Relaxed structures: BaCuOF

In BaCuOF, every Ba atom was replaced by Sr or Pb. Each began in the structure of BaCuOF, and the atoms and the lattice relaxed within its symmetry.

PbCuOF (P4/nmm), held on the lattice of BaCuOF, relaxed in PBE (GPAW):
{"group": "P4/nmm", "origin": 2, "cell": {"a": 3.852, "c": 8.633}, "sites": [["Cu", "2b", 0.25, 0.75, 0.5], ["F", "2a", 0.25, 0.75, 0], ["O", "2c", 0.25, 0.25, 0.3782], ["Pb", "2c", 0.25, 0.25, 0.8018]]}
